Crystal record: Ir3PbB (R-3m)

This crystal was built from Ir3InB (R-3m) by replacing In by Pb.

r2SCAN: meta-GGA DFT (VASP), gave the structure
PBEsol: plane-wave DFT (Quantum ESPRESSO), relaxed for itself
MACE-MPA-0: machine-learned potential, relaxed for itself
BEEF-vdW: plane-wave DFT (VASP), at the r2SCAN geometry

Computing times, on virtual CPUs of a shared Intel Xeon server
Method | k-points | One run
r2SCAN (VASP) | 7×7×7 | not given
r2SCAN (GPAW) | 7×7×7 | 3.5 min on 8 CPUs
PBEsol (Quantum ESPRESSO) | 7×7×7 | not given
BEEF-vdW (VASP) | 7×7×7 | not given
MACE-MPA-0 | n/a | under 1 s on 1 CPU
One run is the wall time to compute the 10-atom cell from scratch, at fixed geometry with those k-points, plus any analysis of its bands, orbitals and charges, which differs between methods.

BEEF-vdW is a GGA with nonlocal correlation for dispersion forces, fitted with surface chemistry in mind. The density of states is a broadened average over interpolated bands, and can be 20% or more from the value at the Fermi level itself.

The crystal is trigonal (R-3m). Its primitive cell in extended XYZ format, in Å:
10
Lattice="2.855 1.6483 5.3106 -2.855 1.6483 5.3106 0 -3.2966 5.3106" pbc="T T T"
B 0 0 5.258
B 0 0 10.674
Pb 0 0 1.568
Pb 0 0 14.363
Ir 1.385 -0.8 6.728
Ir -1.385 0.8 9.203
Ir 0 1.599 6.728
Ir 0 -1.599 9.203
Ir -1.385 -0.8 6.728
Ir 1.385 0.8 9.203

At 0 K, MACE-MPA-0 finds no imaginary vibration in a supercell of 80 atoms.

Formation energy (eV/atom): r2SCAN gives −0.015, PBEsol gives 0.026, MACE-MPA-0 gives 0.013
Volume per atom (Å³): r2SCAN gives 14.99, PBEsol gives 14.65, MACE-MPA-0 gives 15.12
Bulk modulus (GPa): MACE-MPA-0 gives 217
Density of states at E_F (states/eV per atom): r2SCAN gives 0.27, PBEsol gives 0.34, BEEF-vdW gives 0.34

It has no band gap in r2SCAN, and the states at the Fermi level are mainly Ir d.